Computed properties of Cs2AgAuCl2F4 (Fmmm)

Cs2AgAuCl2F4 was modelled from Cs2AgAuF6 (I4/mmm) by replacing 33.3% of the F by Cl in an ordered pattern.

How was it computed?
The geometry is from HSE06 (VASP, 520 eV cutoff) under symmetry constraints. Values from r2SCAN (VASP) and the machine-learned potential SevenNet-l3i5+D3(BJ) follow a separate relaxation.

Computing times, on virtual CPUs of a shared Intel Xeon server
Method | k-points | One run
HSE06 (VASP) | 3×3×3 | 8.1 min on 12 CPUs
r2SCAN (VASP) | 5×5×5 | 5.9 min on 4 CPUs
OFR2 (VASP) | 5×5×5 | 5 min on 2 CPUs
SevenNet-l3i5+D3(BJ) | n/a | under 1 s on 1 CPU
One run is the wall time to compute the 10-atom cell from scratch, at fixed geometry with those k-points, plus any analysis of its bands, orbitals and charges, which differs between methods. Semilocal runs correct the energies, forces and stresses of HSE06 (VASP) for a coarse k-mesh, and a single run's time leaves them out.

A machine-learned potential finds that this structure, once disturbed, distorts and gains at least 15 meV per atom. The HSE06 k-mesh is coarse, which can put its gap about 0.05 eV off.

Where are the atoms?
The crystal is orthorhombic (Fmmm). Its primitive cell in POSCAR format:
Cs2AgAuCl2F4
1.0
-3.3529 3.3529 5.1955
3.3529 -3.3529 5.1955
3.5191 3.5191 -5.1955
F Cl Ag Cs Au
4 2 1 2 1
Direct
0.2034 0.2034 0
0.7966 0.7966 0
0.2942 0.7058 0
0.7058 0.2942 0
0.2694 0.2694 0.5389
0.7306 0.7306 0.4611
0 0 0
0.75 0.25 0.5
0.25 0.75 0.5
0.5 0.5 0

What is known of its stability?
At 0 K, PBEsol in the program GPAW finds it unstable, with imaginary vibration at the zone centre (down to 41i cm⁻¹).

What does the calculation predict?
Property | HSE06 | r2SCAN | SevenNet-l3i5+D3(BJ)
Band gap (eV) | 1.55 | 0.43 | n/a
Formation energy (eV/atom) | −1.593 | −1.748 | −1.606
Volume per atom (Å³) | 24.52 | 22.98 | 23.68
Harmonic-mean electron mass (m_e) | 0.639 | 0.291 | n/a
Harmonic-mean hole mass (m_e) | 0.54 | 0.37 | n/a

In HSE06 the gap is nearly direct. In VASP, PBEsol gives a band gap of 0.35 eV (while in GPAW it gives 0.20 eV).